Relaxed structures from a DFT study of W on Ge's site in GeSe2 (I-42d)

They can include metastable forms and reference structures, such as a clean host or a free molecule. Learned potentials proposed many of the starting structures, and made any amorphous part.

A periodic cell (15 Ge, 32 Se and 1 W atoms, charge -1, net moment 1 μB), relaxed in DD-RSH-CAM:
48
Lattice="-11.5864 0 0 0 -11.5864 0 -5.7932 -5.7932 9.6418" pbc="T T T"
Ge -11.544 -5.821 0.024
Ge -5.816 -11.612 0.067
W -11.485 -0.236 0.306
Se -1.695 -1.787 0.712
Se -10.11 -9.907 1.121
Se -7.16 -7.243 1.223
Se -4.317 -4.332 1.165
Se -4.366 -10.178 1.262
Se -1.403 -7.217 1.256
Se -10.241 -4.347 1.31
Se -7.193 -1.474 1.322
Ge -11.894 -2.928 2.256
Ge -5.763 -8.686 2.451
Ge -11.523 -8.603 2.474
Ge -5.746 -2.966 2.467
Se -10.774 -12.475 2.625
Se -4.236 -13.085 3.577
Se -4.305 -7.252 3.627
Se -12.958 -10.088 3.652
Se -7.199 -10.081 3.687
Se -10.137 -7.21 3.773
Se -12.997 -4.361 3.775
Se -7.071 -4.33 3.775
Ge -8.798 -14.312 4.549
Ge -14.437 -8.668 4.829
Ge -8.667 -8.678 4.899
Ge -14.498 -2.929 4.877
Se -10.024 -10.265 6.009
Se -4.262 -10.153 6.013
Se -9.991 -4.337 6.003
Se -7.217 -13.241 6.114
Se -13.046 -13.091 6.087
Se -13.03 -7.22 6.056
Se -4.338 -4.366 6.099
Se -7.275 -7.292 6.19
Ge -8.569 -11.715 7.2
Ge -14.429 -11.574 7.255
Ge -14.441 -5.771 7.273
Ge -8.701 -5.742 7.312
Se -10.112 -13.041 8.432
Se -7.182 -10.237 8.412
Se -10.242 -7.205 8.399
Se -13.061 -15.946 8.545
Se -15.839 -13.009 8.486
Se -12.996 -10.16 8.476
Se -15.859 -7.259 8.486
Se -7.18 -16.124 8.736
Ge -11.521 -11.599 9.64

A periodic cell (15 Ge, 32 Se and 1 W atoms, charge -2), relaxed in DD-RSH-CAM:
48
Lattice="-11.5864 0 0 0 -11.5864 0 -5.7932 -5.7932 9.6418" pbc="T T T"
Ge -11.553 -5.812 0.01
Ge -5.722 -5.811 0
Ge -5.817 -11.617 0.062
W -11.505 -0.227 0.337
Se -1.727 -1.77 0.731
Se -10.07 -9.947 1.219
Se -7.162 -7.251 1.214
Se -1.423 -7.178 1.249
Se -4.31 -4.325 1.15
Se -4.359 -10.189 1.267
Se -10.259 -4.341 1.292
Se -7.197 -1.472 1.331
Ge -11.949 -2.942 2.232
Ge -5.755 -8.69 2.444
Ge -11.5 -8.571 2.426
Ge -5.748 -2.974 2.463
Se -10.788 -12.513 2.616
Se -4.237 -13.117 3.592
Se -12.946 -10.056 3.618
Se -4.3 -7.257 3.621
Se -7.176 -10.063 3.712
Se -10.128 -7.187 3.778
Se -12.982 -4.393 3.824
Se -7.068 -4.349 3.761
Ge -8.803 -2.739 4.539
Ge -14.417 -8.666 4.821
Ge -8.668 -8.655 4.902
Ge -14.49 -2.963 4.892
Se -10.029 -10.264 5.984
Se -4.262 -10.148 5.997
Se -13.013 -7.22 6.034
Se -9.998 -4.335 5.995
Se -7.211 -13.24 6.106
Se -13.043 -13.084 6.072
Se -4.336 -4.363 6.136
Se -7.279 -7.287 6.207
Ge -8.564 -11.71 7.173
Ge -14.438 -11.581 7.237
Ge -14.453 -5.812 7.289
Ge -8.679 -5.697 7.337
Se -10.112 -13.031 8.412
Se -7.184 -10.233 8.383
Se -10.26 -7.188 8.369
Se -13.062 -15.962 8.539
Se -15.844 -13.007 8.477
Se -13.001 -10.181 8.473
Se -15.862 -7.248 8.54
Se -7.166 -16.107 8.782

A periodic cell (15 Ge, 32 Se and 1 W atoms, charge -3, net moment 1 μB), relaxed in DD-RSH-CAM:
48
Lattice="-11.5864 0 0 0 -11.5864 0 -5.7932 -5.7932 9.6418" pbc="T T T"
Ge -5.786 -5.702 0.061
Se -10.096 -10.171 0.938
Se -1.243 -1.378 0.919
Se -4.406 -10.008 1.121
Se -7.253 -7.184 1.189
Se -1.408 -7.236 1.171
Se -10.186 -4.462 1.297
Se -4.348 -4.319 1.31
Se -7.127 -1.378 1.297
Ge -11.659 -2.848 2.314
Ge -11.463 -8.674 2.353
Ge -5.87 -8.673 2.394
Ge -5.656 -2.738 2.534
Se -10.07 -13.045 3.459
Se -13.072 -10.107 3.451
Se -4.152 -12.948 3.613
Se -4.364 -7.294 3.562
Se -7.322 -10.046 3.652
Se -7.129 -4.201 3.697
Se -13.004 -4.128 3.701
Se -10.186 -7.153 3.773
Ge -2.866 -8.728 4.719
Ge -8.729 -14.434 4.797
Ge -8.719 -8.572 4.89
Ge -14.572 -14.5 5.186
Se -13.07 -7.153 5.759
Se -12.966 -12.764 5.942
Se -10.164 -4.326 5.928
Se -7.315 -12.991 6.029
Se -10.126 -10.097 6.038
Se -4.289 -10.039 6.067
Se -7.261 -7.174 6.109
Se -4.883 -5.01 6.913
Ge -14.395 -11.481 7.221
Ge -8.697 -11.528 7.25
Ge -8.731 -5.675 7.266
Ge -14.515 -6.203 7.409
Se -13.075 -16.103 8.314
Se -15.896 -12.945 8.337
Se -10.214 -7.197 8.337
Se -7.201 -10.13 8.412
Se -10.114 -12.927 8.515
Se -13.057 -10.059 8.572
Se -7.538 -15.88 8.678
Se -15.515 -7.672 8.887
W -17.093 -5.759 9.183
Ge -11.572 -17.353 9.611
Ge -5.785 -11.595 9.625

A periodic cell (15 Ge, 32 Se and 1 W atoms, charge -4), relaxed in DD-RSH-CAM:
48
Lattice="-11.5864 0 0 0 -11.5864 0 -5.7932 -5.7932 9.6418" pbc="T T T"
Ge -0.084 -5.872 0.084
Se -4.469 -9.971 0.919
Se -1.231 -1.297 0.915
Se -7.248 -7.183 1.058
Se -10.14 -10.073 1.169
Se -7.147 -1.395 1.236
Se -1.41 -7.345 1.27
Se -10.275 -4.428 1.3
Se -4.375 -4.337 1.304
Ge -5.893 -8.681 2.286
Ge -11.707 -2.82 2.367
Ge -5.673 -2.719 2.55
Ge -11.605 -8.653 2.907
Se -1.974 -10.557 3.233
Se -4.071 -12.761 3.351
Se -10.083 -13.057 3.516
Se -4.398 -7.394 3.546
Se -9.709 -6.943 3.469
Se -7.264 -10.055 3.615
Se -7.197 -4.263 3.621
Se -13.092 -4.084 3.732
Ge -2.98 -9.024 4.593
Ge -8.608 -8.47 4.784
Ge -8.726 -2.904 4.794
Ge -3.173 -14.369 5.032
Se -13.015 -7.472 5.433
Se -10.069 -10 5.92
Se -7.301 -12.993 5.972
Se -10.159 -4.311 6.014
Se -13.095 -12.854 6.057
Se -4.392 -10.018 6.21
Se -7.185 -7.201 6.187
Se -4.835 -4.928 7.08
Ge -8.678 -11.468 7.151
Ge -14.471 -6.337 7.19
Ge -14.496 -11.5 7.29
Ge -8.724 -5.742 7.268
Se -13.055 -16.211 8.12
Se -10.138 -12.87 8.345
Se -10.193 -7.272 8.335
Se -7.204 -10.152 8.447
Se -15.934 -12.971 8.464
Se -13.072 -10.052 8.529
Se -7.521 -15.919 8.629
Se -15.601 -7.546 8.936
W -17.01 -5.68 9.331
Ge -11.608 -5.806 9.515
Ge -11.563 -11.48 9.634

A periodic cell (15 Ge, 32 Se and 1 W atoms, net moment 2 μB), relaxed in DD-RSH-CAM:
48
Lattice="-11.5864 0 0 0 -11.5864 0 -5.7932 -5.7932 9.6418" pbc="T T T"
W -11.584 -11.584 0.011
Ge -5.79 -11.573 0.011
Ge -5.788 -5.783 0.004
Se -10.136 -10.056 1.173
Se -4.366 -10.143 1.232
Se -7.2 -7.244 1.208
Se -1.399 -7.23 1.216
Se -10.169 -4.349 1.214
Se -4.373 -4.33 1.207
Se -1.444 -1.524 1.176
Se -7.21 -1.435 1.215
Ge -5.778 -8.679 2.427
Ge -11.539 -8.634 2.441
Ge -11.618 -2.943 2.433
Ge -5.79 -2.883 2.42
Se -10.153 -13.067 3.576
Se -4.337 -13.057 3.63
Se -12.984 -10.093 3.608
Se -4.314 -7.257 3.611
Se -7.235 -4.304 3.624
Se -7.217 -10.082 3.66
Se -10.124 -7.21 3.672
Se -13.042 -4.359 3.666
Ge -8.696 -14.46 4.806
Ge -14.451 -8.688 4.808
Ge -8.674 -8.654 4.844
Ge -14.488 -2.906 4.832
Se -13.059 -13.045 6.031
Se -7.275 -13.024 6.019
Se -10.1 -10.119 6.028
Se -4.293 -10.141 5.999
Se -13.007 -7.244 5.988
Se -10.141 -4.311 5.989
Se -7.272 -7.199 6.062
Se -4.295 -4.368 6.053
Ge -14.476 -11.587 7.227
Ge -8.683 -11.57 7.232
Ge -14.423 -5.816 7.216
Ge -8.723 -5.737 7.22
Se -13.017 -15.949 8.431
Se -15.93 -13.006 8.425
Se -10.123 -12.99 8.445
Se -13.034 -10.165 8.438
Se -7.225 -10.154 8.428
Se -10.131 -7.184 8.437
Se -7.303 -15.919 8.491
Se -15.843 -7.221 8.477
Ge -17.372 -11.581 9.633

A periodic cell (15 Ge, 32 Se and 1 W atoms, charge -2, net moment 2 μB), relaxed in DD-RSH-CAM:
48
Lattice="-11.5864 0 0 0 -11.5864 0 -5.7932 -5.7932 9.6418" pbc="T T T"
Ge -5.812 -11.625 0.069
Ge -11.55 -5.809 0.051
W -11.499 -0.274 0.399
Se -1.796 -1.864 0.694
Se -10.108 -9.791 0.962
Se -7.154 -7.252 1.181
Se -4.309 -4.337 1.152
Se -4.355 -10.191 1.262
Se -1.397 -7.189 1.304
Se -7.185 -1.481 1.344
Se -10.284 -4.317 1.352
Ge -11.964 -2.864 2.241
Ge -5.765 -8.694 2.426
Ge -11.488 -8.644 2.43
Ge -5.737 -2.986 2.475
Se -10.797 -12.46 2.688
Se -4.253 -13.099 3.604
Se -12.967 -10.091 3.63
Se -4.325 -7.252 3.611
Se -7.217 -10.076 3.656
Se -10.149 -7.227 3.774
Se -7.044 -4.379 3.767
Se -12.964 -4.32 3.827
Ge -8.78 -2.776 4.541
Ge -14.426 -8.653 4.799
Ge -14.507 -14.517 4.912
Ge -8.667 -8.675 4.895
Se -10.009 -10.282 5.996
Se -4.269 -10.105 6.002
Se -13.021 -7.186 5.99
Se -9.959 -4.369 6.019
Se -7.195 -13.251 6.087
Se -13.075 -13.05 6.099
Se -7.272 -7.318 6.208
Se -4.321 -4.354 6.168
Ge -8.547 -11.74 7.177
Ge -14.449 -11.521 7.259
Ge -14.438 -5.812 7.31
Ge -8.676 -5.755 7.36
Se -10.108 -13.049 8.413
Se -7.178 -10.258 8.39
Se -10.279 -7.22 8.375
Se -13.041 -15.957 8.542
Se -15.805 -12.969 8.517
Se -12.969 -10.132 8.463
Se -15.857 -7.254 8.53
Se -7.168 -16.133 8.716
Ge -11.511 -11.597 9.62

A periodic cell (15 Ge, 32 Se and 1 W atoms, charge -4, net moment 2 μB), relaxed in DD-RSH-CAM:
48
Lattice="-11.5864 0 0 0 -11.5864 0 -5.7932 -5.7932 9.6418" pbc="T T T"
Ge -5.703 -5.656 0.075
Se -4.468 -9.927 0.905
Se -1.23 -1.381 0.854
Se -10.226 -10.015 1.056
Se -7.219 -7.16 1.112
Se -1.452 -7.283 1.221
Se -10.289 -4.492 1.288
Se -4.343 -4.348 1.423
Se -7.044 -1.412 1.363
Ge -5.892 -8.69 2.311
Ge -11.704 -2.846 2.318
Ge -11.645 -8.726 2.645
Ge -5.57 -2.699 2.846
Se -3.792 -12.413 3.346
Se -13.514 -10.578 3.304
Se -10.144 -13.053 3.48
Se -9.913 -7.079 3.45
Se -7.414 -4.348 3.482
Se -7.289 -10.074 3.61
Se -4.363 -7.411 3.553
Se -13.152 -3.975 3.728
Ge -2.986 -8.998 4.669
Ge -8.797 -2.957 4.715
Ge -8.679 -8.533 4.773
Ge -3.138 -14.102 5.011
Se -13.104 -7.416 5.644
Se -7.339 -13.061 5.889
Se -10.103 -10.07 5.909
Se -10.232 -4.31 6.007
Se -7.257 -7.185 6.1
Se -12.958 -12.785 6.153
Se -4.366 -10.061 6.236
Se -4.8 -5.05 6.871
Ge -8.685 -11.539 7.114
Ge -8.742 -5.695 7.228
Ge -14.468 -6.335 7.308
Ge -14.41 -11.469 7.356
Se -13.042 -16.239 8.177
Se -7.216 -10.168 8.346
Se -15.911 -12.974 8.419
Se -10.115 -12.891 8.386
Se -10.145 -7.241 8.356
Se -7.529 -15.905 8.645
Se -13.065 -10.028 8.67
Se -15.476 -7.637 8.942
W -17.045 -5.719 9.179
Ge -5.878 -11.656 9.636
Ge -11.586 -5.849 9.598

A periodic cell (15 Ge, 32 Se and 1 W atoms, charge -3, net moment 3 μB), relaxed in DD-RSH-CAM:
48
Lattice="-11.5864 0 0 0 -11.5864 0 -5.7932 -5.7932 9.6418" pbc="T T T"
Ge -11.537 -5.775 0.019
Ge -5.781 -5.845 0.044
Ge -5.729 -11.629 0.089
W -11.5 -0.279 0.393
Se -1.796 -1.865 0.722
Se -10.163 -9.755 0.864
Se -7.177 -7.296 1.22
Se -4.331 -4.354 1.163
Se -4.353 -10.207 1.311
Se -1.395 -7.145 1.258
Se -10.269 -4.303 1.348
Se -7.157 -1.494 1.316
Ge -11.944 -2.852 2.257
Ge -11.505 -8.621 2.386
Ge -5.736 -2.986 2.486
Ge -5.782 -8.722 2.642
Se -10.772 -12.438 2.684
Se -7.548 -10.278 3.525
Se -4.077 -7.054 3.541
Se -4.256 -13.104 3.627
Se -12.954 -10.04 3.626
Se -10.173 -7.259 3.773
Se -7.043 -4.363 3.796
Se -12.968 -4.318 3.829
Ge -8.797 -2.787 4.578
Ge -14.372 -8.523 4.771
Ge -14.491 -14.508 4.932
Ge -8.737 -8.799 4.854
Se -4.238 -10.028 5.928
Se -9.968 -4.43 6.005
Se -7.237 -13.264 6.142
Se -13.054 -13.004 6.068
Se -10.105 -10.258 6.124
Se -7.278 -7.397 6.089
Se -12.933 -7.194 6.083
Se -4.283 -4.324 6.228
Ge -8.594 -11.731 7.206
Ge -14.444 -11.461 7.205
Ge -14.385 -5.808 7.329
Ge -8.657 -5.847 7.297
Se -15.815 -12.917 8.439
Se -7.186 -10.239 8.37
Se -10.257 -7.272 8.35
Se -10.105 -13.04 8.487
Se -12.963 -10.134 8.471
Se -15.838 -7.239 8.531
Se -7.17 -16.198 8.647
Se -13.003 -15.975 8.588

A periodic cell (16 Ge and 32 Se atoms), relaxed in DD-RSH-CAM:
48
Lattice="-11.5864 0 0 0 -11.5864 0 -5.7932 -5.7932 9.6418" pbc="T T T"
Ge -11.58 -5.79 0.009
Se -10.154 -10.152 1.179
Se -4.371 -10.135 1.153
Se -1.421 -7.254 1.189
Se -7.196 -7.248 1.175
Se -10.155 -4.357 1.222
Se -4.359 -4.349 1.195
Se -7.203 -1.454 1.173
Se -1.408 -1.465 1.186
Ge -11.582 -8.708 2.383
Ge -5.782 -8.7 2.379
Ge -11.566 -2.887 2.411
Ge -5.772 -2.882 2.386
Se -10.114 -13.044 3.605
Se -4.318 -13.05 3.589
Se -13.022 -10.126 3.599
Se -7.229 -10.116 3.589
Se -10.128 -7.278 3.585
Se -4.332 -7.272 3.578
Se -13.014 -4.3 3.619
Se -7.222 -4.287 3.602
Ge -8.676 -14.467 4.815
Ge -8.675 -8.694 4.79
Ge -2.899 -8.7 4.784
Ge -2.896 -2.893 4.81
Se -13.067 -13.043 6.025
Se -7.254 -13.029 6.028
Se -10.089 -10.143 5.996
Se -4.315 -10.142 6.001
Se -13.068 -7.247 5.99
Se -7.246 -7.242 5.982
Se -4.316 -4.355 6.002
Se -10.095 -4.349 6
Ge -14.48 -11.576 7.219
Ge -8.676 -11.575 7.224
Ge -14.477 -5.804 7.2
Ge -8.673 -5.804 7.193
Se -13.032 -15.968 8.405
Se -7.225 -15.978 8.406
Se -15.919 -12.989 8.438
Se -10.123 -12.999 8.426
Se -13.025 -10.155 8.415
Se -7.223 -10.165 8.433
Se -15.917 -7.219 8.42
Se -10.127 -7.219 8.394
Ge -11.577 -11.574 9.621
Ge -11.575 -5.802 9.602
Ge -5.784 -5.807 9.623

A periodic cell (15 Ge, 32 Se and 1 W atoms, net moment 2 μB), relaxed in HSE06:
48
Lattice="-11.5864 0 0 0 -11.5864 0 -5.7932 -5.7932 9.6418" pbc="T T T"
W -11.582 -11.583 0.01
Ge -5.788 -11.571 0.007
Ge -5.791 -5.783 0.001
Se -10.131 -10.056 1.16
Se -4.366 -10.141 1.234
Se -7.204 -7.246 1.206
Se -1.407 -7.231 1.22
Se -10.168 -4.349 1.21
Se -4.368 -4.329 1.2
Se -1.442 -1.524 1.165
Se -7.203 -1.435 1.218
Ge -5.78 -8.677 2.43
Ge -11.542 -8.637 2.443
Ge -11.614 -2.942 2.438
Ge -5.787 -2.888 2.423
Se -4.334 -13.054 3.629
Se -10.152 -13.046 3.569
Se -12.991 -10.107 3.6
Se -4.31 -7.255 3.611
Se -7.24 -4.305 3.627
Se -7.225 -10.085 3.657
Se -10.12 -7.202 3.662
Se -13.047 -4.364 3.662
Ge -8.705 -14.455 4.801
Ge -14.446 -8.69 4.806
Ge -8.675 -8.648 4.843
Ge -2.905 -2.913 4.834
Se -13.057 -13.049 6.027
Se -7.273 -13.029 6.017
Se -10.094 -10.118 6.031
Se -4.291 -10.136 6.007
Se -13.006 -7.246 5.994
Se -10.141 -4.31 5.995
Se -7.263 -7.203 6.066
Se -4.309 -4.365 6.059
Ge -14.469 -11.586 7.228
Ge -8.684 -11.577 7.236
Ge -14.424 -5.813 7.218
Ge -8.722 -5.742 7.222
Se -13.015 -15.94 8.431
Se -15.932 -13.004 8.422
Se -13.034 -10.152 8.439
Se -7.224 -10.15 8.422
Se -10.133 -7.195 8.437
Se -7.302 -15.915 8.503
Se -10.124 -13 8.452
Se -15.844 -7.227 8.488
Ge -5.79 -11.583 9.634

A periodic cell (15 Ge, 32 Se and 1 W atoms, charge -4), relaxed in HSE06:
48
Lattice="-11.5864 0 0 0 -11.5864 0 -5.7932 -5.7932 9.6418" pbc="T T T"
Ge -0.083 -5.875 0.088
Se -4.459 -9.974 0.933
Se -1.253 -1.293 0.92
Se -7.253 -7.179 1.06
Se -10.127 -10.079 1.165
Se -7.159 -1.381 1.248
Se -1.411 -7.358 1.273
Se -10.266 -4.42 1.294
Se -4.366 -4.327 1.295
Ge -5.893 -8.679 2.292
Ge -11.715 -2.822 2.365
Ge -5.685 -2.725 2.544
Ge -11.6 -8.671 2.909
Se -1.955 -10.548 3.221
Se -4.074 -12.792 3.349
Se -10.095 -13.05 3.512
Se -4.394 -7.389 3.549
Se -9.691 -6.915 3.473
Se -7.266 -10.052 3.625
Se -7.222 -4.277 3.609
Se -13.086 -4.096 3.736
Ge -2.954 -9.007 4.59
Ge -8.606 -8.456 4.791
Ge -8.74 -2.904 4.794
Ge -3.173 -14.39 5.041
Se -12.978 -7.458 5.405
Se -10.074 -9.995 5.924
Se -7.29 -13.006 5.964
Se -13.087 -12.866 6.045
Se -10.172 -4.313 6.024
Se -4.384 -10.007 6.196
Se -7.169 -7.195 6.197
Ge -8.675 -11.475 7.141
Se -4.846 -4.916 7.1
Ge -14.472 -6.345 7.18
Ge -14.49 -11.501 7.273
Ge -8.725 -5.742 7.27
Se -13.073 -16.199 8.135
Se -10.137 -12.877 8.342
Se -10.208 -7.27 8.327
Se -7.201 -10.156 8.441
Se -15.933 -12.969 8.454
Se -13.07 -10.05 8.52
Se -7.544 -15.918 8.662
Se -15.608 -7.555 8.95
W -17.013 -5.686 9.333
Ge -11.613 -5.799 9.518
Ge -11.562 -11.481 9.632

A periodic cell (15 Ge, 32 Se and 1 W atoms, charge -4), relaxed in DD-RSH-CAM:
48
Lattice="-11.5864 0 0 0 -11.5864 0 -5.7932 -5.7932 9.6418" pbc="T T T"
Ge -0.078 -5.874 0.094
Se -4.473 -9.979 0.933
Se -1.24 -1.29 0.935
Se -7.255 -7.184 1.054
Se -10.127 -10.074 1.178
Se -7.158 -1.39 1.226
Se -1.397 -7.36 1.273
Se -10.264 -4.423 1.298
Se -4.386 -4.332 1.274
Ge -5.899 -8.679 2.29
Ge -11.7 -2.818 2.364
Ge -5.695 -2.735 2.515
Ge -11.59 -8.68 2.904
Se -1.953 -10.511 3.214
Se -4.104 -12.822 3.379
Se -10.081 -13.057 3.518
Se -4.411 -7.381 3.545
Se -9.678 -6.923 3.483
Se -7.263 -10.049 3.624
Se -7.191 -4.26 3.624
Se -13.066 -4.107 3.723
Ge -2.976 -8.996 4.584
Ge -8.598 -8.455 4.795
Ge -8.718 -2.893 4.8
Ge -3.162 -14.433 5.036
Se -13.021 -7.444 5.448
Se -10.063 -9.993 5.93
Se -7.29 -12.991 5.979
Se -13.113 -12.867 6.031
Se -10.149 -4.306 6.017
Se -4.392 -10.014 6.184
Se -7.174 -7.2 6.21
Se -4.856 -4.919 7.101
Ge -8.672 -11.468 7.154
Ge -14.485 -6.326 7.191
Ge -14.509 -11.507 7.266
Ge -8.715 -5.734 7.274
Se -13.065 -16.202 8.124
Se -10.142 -12.873 8.336
Se -10.197 -7.26 8.329
Se -15.936 -12.97 8.459
Se -7.199 -10.156 8.456
Se -13.075 -10.066 8.498
Se -7.528 -15.918 8.656
Se -15.611 -7.549 8.93
W -17.013 -5.68 9.349
Ge -11.612 -5.799 9.508
Ge -11.575 -11.492 9.615
